Crystal record: ZrTiMo2N4 (Pmm2)

ZrTiMo2N4 was built from TiMoN2 (P-6m2; itself made from NbN by substitution) by making a 1 + 1 superlattice of Ti and Zr (10-10) planes.

How was it computed?
The geometry is from LDA (VASP, 520 eV cutoff) under symmetry constraints. Values from the machine-learned potential PET-MAD-S 1.6 follow a separate relaxation.

Computing times, on virtual CPUs of a shared server
Method | k-points | One run
LDA (VASP) | 13×7×7 | not given
r2SCAN (Quantum ESPRESSO) | 13×7×7 | 6.5 min on 12 CPUs
PET-MAD-S 1.6 | n/a | under 1 s on 1 CPU
One run is the wall time to compute the 8-atom cell from scratch, at fixed geometry with those k-points, plus any analysis of its bands, orbitals and charges, which differs between methods.

The density of states is a broadened average over interpolated bands, and can be 20% or more from the value at the Fermi level itself.

Where are the atoms?
data_ZrTiMo2N4
_symmetry_space_group_name_H-M 'Pmm2'
_symmetry_Int_Tables_number 25
_cell_length_a 2.918
_cell_length_b 5.427
_cell_length_c 5.039
_cell_angle_alpha 90
_cell_angle_beta 90
_cell_angle_gamma 90
loop_
_atom_site_label
_atom_site_fract_x
_atom_site_fract_y
_atom_site_fract_z
N1 0 0.242 0.9922
N2 0.5 0.2371 0.5074
Zr1 0 0.5 0.3326
Ti1 0.5 0.5 0.836
Mo1 0.5 0 0.1642
Mo2 0 0 0.668

What does the calculation predict?
Property | Method and value
Formation energy (eV/atom) | LDA gives −1.325, PET-MAD-S 1.6 gives −1.097
Volume per atom (Å³) | LDA gives 9.97, PET-MAD-S 1.6 gives 10.27
Bulk modulus (GPa) | PET-MAD-S 1.6 gives 244
Density of states within 0.4 eV of E_F (states/eV per atom) | LDA gives 0.53

It has no band gap in LDA, and the states at the Fermi level are mainly Mo d and Ti d.

What is known of its stability?
At 0 K, PET-MAD-S 1.6 finds no imaginary vibration in a supercell of 64 atoms.